Mg3Cd2ZnS6 (P3m1)

The starting structure is that of CdS (P6_3mc), with 1/2 of the Cd replaced by Mg and 1/6 of the Cd replaced by Zn in one ordered arrangement.

How was it computed?
The geometry is from r2SCAN (our DFT code, 500 eV cutoff) under symmetry constraints. Single-point runs followed with the hybrid HSE06 (our DFT code).

Computing times, on virtual CPUs of a shared AMD EPYC server
Method | k-points | One run
r2SCAN (our DFT code) | 8×8×2 | 83 s on 1 CPU
r2SCAN+D3(BJ)-ATM (our DFT code) | 8×8×2 | 60 s on 1 CPU
LMBJ (VASP) | 8×8×2 | not given
HISS (our DFT code) | 4×4×1 | 66 s on 1 CPU
HSE06 (our DFT code) | 4×4×1 | 65 s on 1 CPU
One run is the wall time to compute the 12-atom cell from scratch, at fixed geometry with those k-points, plus any analysis of its bands, orbitals and charges, which differs between methods.

The formation energy's elemental references include the S8 molecule. For the thermal conductivity, force constants were fitted to randomly displaced supercells, with k-meshes of their own, for the phonons' Boltzmann equation with three-phonon, four-phonon and isotope scattering. The crystal is perfect, ordered and at its 0 K volume, and conduction and scattering by electrons are left out. With r2SCAN or PBEsol, half of about 90 measured crystals came within a fifth and nine in ten within a factor of 2, not counting the softest and most anharmonic, for which no value is given. A random alloy can conduct several times less than an ordered one, and tens of times less if its masses differ widely. A learned potential lacks long-range dipole forces, and is typically 10 to 25% from DFT.

Where are the atoms?
The crystal is trigonal, P3m1 (No. 156), with a = 4.028 Å, c = 19.684 Å. Its sites are Mg 1a (0, 0, 0.0011), 1b (1/3, 2/3, 0.8368), 1a (0, 0, 0.6725); S 1b (1/3, 2/3, 0.2792), 1a (0, 0, 0.1261), 1b (1/3, 2/3, 0.6332), 1a (0, 0, 0.4557), 1b (1/3, 2/3, 0.9613), 1a (0, 0, 0.7970); Zn 1b (1/3, 2/3, 0.1605); Cd 1b (1/3, 2/3, 0.5040), 1a (0, 0, 0.3266).

What does the calculation predict?
Method | Band gap (eV) | Formation energy (eV/atom) | Volume per atom (Å³) | Mean lattice thermal conductivity at 300 K (W/(m K))
r2SCAN | 2.25 | −1.261 | 23.05 | 8.59
HSE06 | 2.82 | n/a | n/a | n/a

In r2SCAN the gap is direct; the valence edge is mainly S p; the conduction edge is mainly Cd s and S s. Local-orbital LDA in the program GPAW disagrees on the band gap, giving 1.48 eV.

What is known of its stability?
At 0 K, r2SCAN finds no imaginary vibration at the zone centre.